Relaxed structures: NaInTiF6

In NaInTiF6, every Ti atom was replaced by Zr or Sn. Each began in the structure of NaInTiF6, and the atoms and the lattice relaxed within its symmetry.

NaInTiF6 (P312), relaxed in LDA (VASP):
{"group": "P312", "cell": {"a": 5.589, "c": 5.138}, "sites": [["F", "6l", 0.3811, 0.0699, 0.793], ["In", "1d", "1/3", "2/3", 0.5], ["Na", "1a", 0, 0, 0], ["Ti", "1e", "2/3", "1/3", 0]]}

NaInTiF6 (P312), relaxed in r2SCAN+SOC (our DFT code):
{"group": "P312", "cell": {"a": 5.674, "c": 5.529}, "sites": [["F", "6l", 0.3854, 0.0712, 0.8067], ["In", "1d", "1/3", "2/3", 0.5], ["Na", "1a", 0, 0, 0], ["Ti", "1e", "2/3", "1/3", 0]]}

NaInTiF6 (P312), relaxed in MS-B86bl (VASP):
{"group": "P312", "cell": {"a": 5.819, "c": 5.799}, "sites": [["F", "6l", 0.3905, 0.0732, 0.8137], ["In", "1d", "1/3", "2/3", 0.5], ["Na", "1a", 0, 0, 0], ["Ti", "1e", "2/3", "1/3", 0]]}

NaInTiF6 (P312), relaxed in HSE06 (our DFT code):
{"group": "P312", "cell": {"a": 5.723, "c": 5.737}, "sites": [["F", "6l", 0.3895, 0.0736, 0.8144], ["In", "1d", "1/3", "2/3", 0.5], ["Na", "1a", 0, 0, 0], ["Ti", "1e", "2/3", "1/3", 0]]}

NaInTiF6 (P312), relaxed in HISS (our DFT code):
{"group": "P312", "cell": {"a": 5.706, "c": 5.727}, "sites": [["F", "6l", 0.3898, 0.0733, 0.8149], ["In", "1d", "1/3", "2/3", 0.5], ["Na", "1a", 0, 0, 0], ["Ti", "1e", "2/3", "1/3", 0]]}

NaInTiF6 (P312), relaxed in LDA+U (SIESTA) (doubtful: it relaxed to a cell whose proportions differ from the given one's by over 8%):
{"group": "P312", "cell": {"a": 5.643, "c": 5.093}, "sites": [["F", "6l", 0.3807, 0.0704, 0.7905], ["In", "1d", "1/3", "2/3", 0.5], ["Na", "1a", 0, 0, 0], ["Ti", "1e", "2/3", "1/3", 0]]}

NaInZrF6 (P312), relaxed in PBEsol (our DFT code) (doubtful: two programs disagree under PBEsol):
{"group": "P312", "cell": {"a": 5.884, "c": 5.538}, "sites": [["F", "6l", 0.3712, 0.0613, 0.7973], ["In", "1d", "1/3", "2/3", 0.5], ["Na", "1a", 0, 0, 0], ["Zr", "1e", "2/3", "1/3", 0]]}

NaInZrF6 (P312), relaxed in r2SCAN+SOC (our DFT code):
{"group": "P312", "cell": {"a": 5.869, "c": 5.562}, "sites": [["F", "6l", 0.3684, 0.0621, 0.7977], ["In", "1d", "1/3", "2/3", 0.5], ["Na", "1a", 0, 0, 0], ["Zr", "1e", "2/3", "1/3", 0]]}

NaInZrF6 (P312), relaxed in MS-B86bl (VASP):
{"group": "P312", "cell": {"a": 6.008, "c": 5.862}, "sites": [["F", "6l", 0.3748, 0.0654, 0.8061], ["In", "1d", "1/3", "2/3", 0.5], ["Na", "1a", 0, 0, 0], ["Zr", "1e", "2/3", "1/3", 0]]}

NaInZrF6 (P312), relaxed in HSE06 (our DFT code):
{"group": "P312", "cell": {"a": 5.91, "c": 5.785}, "sites": [["F", "6l", 0.3725, 0.0638, 0.8058], ["In", "1d", "1/3", "2/3", 0.5], ["Na", "1a", 0, 0, 0], ["Zr", "1e", "2/3", "1/3", 0]]}

NaInZrF6 (P312), relaxed in HISS (our DFT code):
{"group": "P312", "cell": {"a": 5.897, "c": 5.772}, "sites": [["F", "6l", 0.3723, 0.0631, 0.806], ["In", "1d", "1/3", "2/3", 0.5], ["Na", "1a", 0, 0, 0], ["Zr", "1e", "2/3", "1/3", 0]]}

NaInZrF6 (P312), relaxed in LDA+U (SIESTA) (doubtful: it relaxed to a cell whose proportions differ from the given one's by over 8%):
{"group": "P312", "cell": {"a": 5.818, "c": 5.082}, "sites": [["F", "6l", 0.3651, 0.0643, 0.7806], ["In", "1d", "1/3", "2/3", 0.5], ["Na", "1a", 0, 0, 0], ["Zr", "1e", "2/3", "1/3", 0]]}

NaInSnF6 (P312), relaxed in LDA (VASP):
{"group": "P312", "cell": {"a": 5.735, "c": 5.172}, "sites": [["F", "6l", 0.369, 0.0563, 0.7869], ["In", "1d", "1/3", "2/3", 0.5], ["Na", "1a", 0, 0, 0], ["Sn", "1e", "2/3", "1/3", 0]]}

NaInSnF6 (P312), relaxed in r2SCAN+SOC (our DFT code):
{"group": "P312", "cell": {"a": 5.8, "c": 5.572}, "sites": [["F", "6l", 0.3746, 0.0604, 0.801], ["In", "1d", "1/3", "2/3", 0.5], ["Na", "1a", 0, 0, 0], ["Sn", "1e", "2/3", "1/3", 0]]}

NaInSnF6 (P312), relaxed in MS-B86bl (VASP):
{"group": "P312", "cell": {"a": 5.954, "c": 5.818}, "sites": [["F", "6l", 0.3795, 0.0636, 0.8067], ["In", "1d", "1/3", "2/3", 0.5], ["Na", "1a", 0, 0, 0], ["Sn", "1e", "2/3", "1/3", 0]]}

NaInSnF6 (P312), relaxed in HISS (our DFT code):
{"group": "P312", "cell": {"a": 5.827, "c": 5.77}, "sites": [["F", "6l", 0.3791, 0.0635, 0.8091], ["In", "1d", "1/3", "2/3", 0.5], ["Na", "1a", 0, 0, 0], ["Sn", "1e", "2/3", "1/3", 0]]}

NaInSnF6 (P312), relaxed in LDA+U (SIESTA) (doubtful: it relaxed to a cell whose proportions differ from the given one's by over 8%):
{"group": "P312", "cell": {"a": 5.776, "c": 5.038}, "sites": [["F", "6l", 0.3669, 0.0588, 0.7793], ["In", "1d", "1/3", "2/3", 0.5], ["Na", "1a", 0, 0, 0], ["Sn", "1e", "2/3", "1/3", 0]]}

NaInZrF6 (P312), held on the lattice of NaInTiF6, relaxed in r2SCAN (our DFT code) (doubtful: two programs disagree under PBEsol):
{"group": "P312", "cell": {"a": 5.674, "c": 5.531}, "sites": [["F", "6l", 0.3611, 0.0573, 0.7936], ["In", "1d", "1/3", "2/3", 0.5], ["Na", "1a", 0, 0, 0], ["Zr", "1e", "2/3", "1/3", 0]]}

NaInZrF6 (P312), held on the lattice of NaInTiF6, relaxed in PBEsol (our DFT code) (doubtful: two programs disagree under PBEsol):
{"group": "P312", "cell": {"a": 5.697, "c": 5.485}, "sites": [["F", "6l", 0.364, 0.0569, 0.7926], ["In", "1d", "1/3", "2/3", 0.5], ["Na", "1a", 0, 0, 0], ["Zr", "1e", "2/3", "1/3", 0]]}

NaInZrF6 (P312), held on the lattice of NaInTiF6, relaxed in r2SCAN+SOC (our DFT code):
{"group": "P312", "cell": {"a": 5.674, "c": 5.529}, "sites": [["F", "6l", 0.3611, 0.0573, 0.7935], ["In", "1d", "1/3", "2/3", 0.5], ["Na", "1a", 0, 0, 0], ["Zr", "1e", "2/3", "1/3", 0]]}

NaInZrF6 (P312), held on the lattice of NaInTiF6, relaxed in MS-B86bl (VASP):
{"group": "P312", "cell": {"a": 5.819, "c": 5.8}, "sites": [["F", "6l", 0.3681, 0.0591, 0.8022], ["In", "1d", "1/3", "2/3", 0.5], ["Na", "1a", 0, 0, 0], ["Zr", "1e", "2/3", "1/3", 0]]}

NaInZrF6 (P312), held on the lattice of NaInTiF6, relaxed in HSE06 (our DFT code):
{"group": "P312", "cell": {"a": 5.723, "c": 5.738}, "sites": [["F", "6l", 0.3658, 0.0579, 0.8021], ["In", "1d", "1/3", "2/3", 0.5], ["Na", "1a", 0, 0, 0], ["Zr", "1e", "2/3", "1/3", 0]]}

NaInZrF6 (P312), held on the lattice of NaInTiF6, relaxed in HISS (our DFT code):
{"group": "P312", "cell": {"a": 5.706, "c": 5.727}, "sites": [["F", "6l", 0.3654, 0.057, 0.8024], ["In", "1d", "1/3", "2/3", 0.5], ["Na", "1a", 0, 0, 0], ["Zr", "1e", "2/3", "1/3", 0]]}

NaInZrF6 (P312), held on the lattice of NaInTiF6, relaxed in LDA+U (SIESTA) (doubtful: it relaxed to a cell whose proportions differ from the given one's by over 8%):
{"group": "P312", "cell": {"a": 5.643, "c": 5.092}, "sites": [["F", "6l", 0.3584, 0.0634, 0.7762], ["In", "1d", "1/3", "2/3", 0.5], ["Na", "1a", 0, 0, 0], ["Zr", "1e", "2/3", "1/3", 0]]}
